Crystal record: W4CoP (P4/mcc)

W4CoP was built from Nb4CoP (P4/mcc) by replacing Nb by W.

The geometry is from PBE (VASP, 500 eV cutoff) under symmetry constraints. Values from the machine-learned potential MACE-MPA-0 follow a separate relaxation.

Computing times, on virtual CPUs of a shared server
Method | k-points | One run
PBE (VASP) | 5×5×6 | not given
MS2 (GPAW) | 5×5×6 | 3.5 min on 8 CPUs
MACE-MPA-0 | n/a | under 1 s on 1 CPU
One run is the wall time to compute the 12-atom cell from scratch, at fixed geometry with those k-points, plus any analysis of its bands, orbitals and charges, which differs between methods.

The density of states is a broadened average over interpolated bands, and can be 20% or more from the value at the Fermi level itself. The properties listed below are for a state with no moment on Co. The formation energy's elemental references include orthorhombic P.

Tetragonal, P4/mcc (No. 124), with a = 5.877 Å, c = 4.924 Å
P 2c (1/2, 1/2, 1/4)
Co 2a (0, 0, 1/4)
W 8m (0.162, 0.340, 0)

Method | Formation energy (eV/atom) | Volume per atom (Å³) | Bulk modulus (GPa) | Density of states within 0.4 eV of E_F (states/eV per atom)
PBE | −0.114 | 14.17 | n/a | 0.51
MACE-MPA-0 | −0.083 | 13.72 | 276 | n/a

It has no band gap in PBE, and the states at the Fermi level are mainly W d and Co d.

At 0 K, MACE-MPA-0 finds no imaginary vibration in a supercell of 24 atoms.